Relaxed structures: Bi2TeO6

In Bi2TeO6, every Te atom was replaced by S or Se. Each began in the structure of Bi2TeO6, and the atoms and the lattice relaxed within its symmetry.

Bi2TeO6 (Cmce), unstable to distortion according to a learned potential, relaxed in TPSS (VASP):
{"group": "Cmce", "cell": {"a": 5.414, "b": 16.623, "c": 5.432}, "sites": [["Bi", "8f", 0, 0.1726, 0.5092], ["O", "8e", 0.25, 0.0308, 0.25], ["O", "8e", 0.25, 0.2497, 0.75], ["O", "8f", 0, 0.1108, 0.9201], ["Te", "4a", 0, 0, 0]]}

Bi2SO6 (Cmce), unstable to distortion according to a learned potential, relaxed in PBEsol (VASP):
{"group": "Cmce", "cell": {"a": 5.256, "b": 15.194, "c": 5.287}, "sites": [["Bi", "8f", 0, 0.1632, 0.4901], ["O", "8e", 0.25, 0.031, 0.25], ["O", "8e", 0.25, 0.2486, 0.25], ["O", "8f", 0, 0.0988, 0.9391], ["S", "4a", 0, 0, 0]]}

Bi2SO6 (Cmce), unstable to distortion according to a learned potential, relaxed in TPSS (VASP):
{"group": "Cmce", "cell": {"a": 5.296, "b": 15.209, "c": 5.331}, "sites": [["Bi", "8f", 0, 0.1632, 0.49], ["O", "8e", 0.25, 0.0315, 0.25], ["O", "8e", 0.25, 0.2485, 0.25], ["O", "8f", 0, 0.0992, 0.9397], ["S", "4a", 0, 0, 0]]}

Bi2SeO6 (Cmce), unstable to distortion according to a learned potential, relaxed in r2SCAN (VASP):
{"group": "Cmce", "cell": {"a": 5.289, "b": 16.004, "c": 5.303}, "sites": [["Bi", "8f", 0, 0.1681, 0.498], ["O", "8e", 0.25, 0.0297, 0.25], ["O", "8e", 0.25, 0.249, 0.75], ["O", "8f", 0, 0.1055, 0.9339], ["Se", "4a", 0, 0, 0]]}

Bi2SeO6 (Cmce), unstable to distortion according to a learned potential, relaxed in PBEsol (VASP):
{"group": "Cmce", "cell": {"a": 5.288, "b": 15.947, "c": 5.307}, "sites": [["Bi", "8f", 0, 0.1679, 0.4973], ["O", "8e", 0.25, 0.0317, 0.25], ["O", "8e", 0.25, 0.2493, 0.75], ["O", "8f", 0, 0.1066, 0.9316], ["Se", "4a", 0, 0, 0]]}

Bi2SeO6 (Cmce), held on the lattice of Bi2TeO6, relaxed in r2SCAN (VASP):
{"group": "Cmce", "cell": {"a": 5.383, "b": 16.648, "c": 5.387}, "sites": [["Bi", "8f", 0, 0.1704, 0.5028], ["O", "8e", 0.25, 0.0326, 0.25], ["O", "8e", 0.25, 0.248, 0.75], ["O", "8f", 0, 0.1014, 0.9225], ["Se", "4a", 0, 0, 0]]}

Bi2SeO6 (Cmce), held on the lattice of Bi2TeO6, relaxed in PBEsol (VASP):
{"group": "Cmce", "cell": {"a": 5.388, "b": 16.568, "c": 5.406}, "sites": [["Bi", "8f", 0, 0.1703, 0.5019], ["O", "8e", 0.25, 0.0345, 0.25], ["O", "8e", 0.25, 0.249, 0.75], ["O", "8f", 0, 0.1025, 0.9204], ["Se", "4a", 0, 0, 0]]}
